Relaxed structures: HfNiSi

The outermost plane of Hf on both faces of a (110) film of HfNiSi was replaced by Sc, V or Pd. The film has 15 atoms in its cell. They relaxed, at the in-plane lattice that an earlier step gave it.

A (110) film of HfNiSi, about 10 Å thick (on the ordered crystal's own axes), relaxed in PBEsol (VASP):
15
Lattice="5.7203 0 0 0 4.0449 0 0 0 21.0898" pbc="T T F"
Hf 1.345 0 6.464
Si 4.123 0 6.612
Ni 2.854 2.022 6.594
Ni 0.083 0 8.513
Si 1.478 2.022 8.484
Hf 4.348 2.022 8.541
Hf 1.487 0 10.545
Si 4.34 0 10.545
Ni 2.893 2.022 10.545
Hf 4.348 2.022 12.549
Ni 0.083 0 12.577
Si 1.478 2.022 12.605
Si 4.123 0 14.478
Ni 2.854 2.022 14.495
Hf 1.345 0 14.626

A (110) film of HfNiSi, about 10 Å thick (on the ordered crystal's own axes), with Sc for the outermost Hf, relaxed in PBEsol (VASP):
15
Lattice="5.7203 0 0 0 4.0449 0 0 0 21.1616" pbc="T T F"
Sc 1.309 0 6.466
Ni 2.934 2.022 6.648
Si 4.032 0 6.734
Ni 0.075 0 8.541
Si 1.494 2.022 8.522
Hf 4.385 2.022 8.594
Hf 1.481 0 10.581
Si 4.34 0 10.581
Ni 2.903 2.022 10.581
Ni 0.075 0 12.62
Si 1.494 2.022 12.639
Hf 4.385 2.022 12.568
Si 4.032 0 14.428
Ni 2.934 2.022 14.513
Sc 1.309 0 14.696

A (110) film of HfNiSi, about 10 Å thick (on the ordered crystal's own axes), with V for the outermost Hf, spin-polarized, relaxed in PBEsol (VASP):
15
Lattice="5.7203 0 0 0 4.0449 0 0 0 21.1616" pbc="T T F"
Si 4.112 0 6.655
Ni 2.793 2.022 6.678
V 1.539 0 6.788
Ni 0.064 0 8.518
Si 1.442 2.022 8.535
Hf 4.314 2.022 8.573
Hf 1.461 0 10.581
Si 4.317 0 10.581
Ni 2.873 2.022 10.581
Ni 0.064 0 12.643
Si 1.442 2.022 12.626
Hf 4.314 2.022 12.589
V 1.539 0 14.374
Si 4.112 0 14.506
Ni 2.793 2.022 14.484

A (110) film of HfNiSi, about 10 Å thick (on the ordered crystal's own axes), with Pd for the outermost Hf, relaxed in PBEsol (VASP):
15
Lattice="5.7203 0 0 0 4.0449 0 0 0 21.1616" pbc="T T F"
Ni 3.247 2.022 6.222
Si 4.255 0 6.618
Pd 1.99 0 7.375
Hf 4.026 2.022 8.511
Ni 5.522 0 8.574
Si 1.168 2.022 8.585
Hf 1.327 0 10.581
Si 4.175 0 10.581
Ni 2.706 2.022 10.581
Ni 5.522 0 12.588
Si 1.168 2.022 12.576
Hf 4.026 2.022 12.65
Pd 1.99 0 13.787
Si 4.255 0 14.544
Ni 3.247 2.022 14.94
